Crystal record: Tm3FeB5C2 (Cmcm)

The starting structure is that of Y3WB7 (Cmcm), with Y replaced by Tm, W replaced by Fe, and the B on one of its sites replaced by C.

Method
VASP relaxed the atoms and the lattice in PBE, with PBE PAW potentials (B, C, Fe_pv, Tm_3), a 520 eV cutoff, Gaussian smearing of 0.1 eV and 8×8×3 k-points along the computed cell's own vectors. The spins are collinear and spin–orbit coupling is left out, so no moment has an orbital part. An atom's moment is the part within a sphere round it, so the atoms' moments needn't add up to the cell's. In a test, such moments on V to Ni lay typically 0.2 to 0.4 μB from measured ordered moments. In a test, a search of spin orders like the one below ended with antiparallel spins for three in four known antiferromagnets, and with parallel ones for seven in eight ferromagnets.

Computing times, on virtual CPUs of a shared Intel Xeon server
Method | k-points | Work | Runs | Total CPU time
PBE (VASP) | 8×8×3 | 1 cell of 22 atoms, relaxed | 4 | 2.4 h
A total includes any relaxation, mostly from another method's geometry, and further runs for band edges, spin states, other properties or references, whose cells and meshes can differ.

The 4f electrons of Tm are frozen in the core, as in Tm³⁺, so no computed moment includes theirs. By Hund's rules the free ion has 7 μB, from spin and orbit together, and a crystal's field can lower that. The PBE formation energy is against the pure elements, each relaxed by the same method, and has no fitted corrections. In a test on known compounds, such values lay typically 0.05 eV per atom from measured enthalpies, and over 0.18 in one case of ten. It doesn't show whether the crystal is stable against other compounds.

Structure
The crystal is orthorhombic, Cmcm (No. 63), with a = 3.400 Å, b = 15.100 Å, c = 9.414 Å. These and the sites are of the conventional cell, and the computed one has 22 atoms.

Element | Site | Position | Spin moment in PBE, without the 4f electrons of Tm (μB)
B | 4c | 0, 0.4659, 1/4 | 0.00
B | 8f | 0, 0.5281, 0.0946 | −0.01
B | 8f | 0, 0.7245, 0.0306 | 0.00
C | 8f | 0, 0.6324, 0.1081 | 0.03
Fe | 4c | 0, 0.0552, 1/4 | 1.64
Tm | 8f | 0, 0.1042, 0.5696 | 0.05
Tm | 4c | 0, 0.2303, 1/4 | −0.02

Results
Property | Method and value
Net spin moment of the 22-atom cell, without the 4f electrons of Tm | PBE gives 3.56 μB
Formation energy | PBE gives −0.421 eV/atom
Volume | PBE gives 10.98 Å³ per atom

In PBE the state given has parallel spins, and no gap or one of under 0.1 eV. Its spins started with sizes of 3 μB on Fe. The crystal was first relaxed from a start with parallel spins, and one other pattern of signs was then tried at that geometry. The first state is the one given. The other had antiparallel spins that cancel, and lay 36 meV per atom of Fe above it. An order that wasn't tried may lie lower. The relaxation kept the symmetry of the atoms and their starting spins. Any distortions of under 0.02 Å were then averaged out.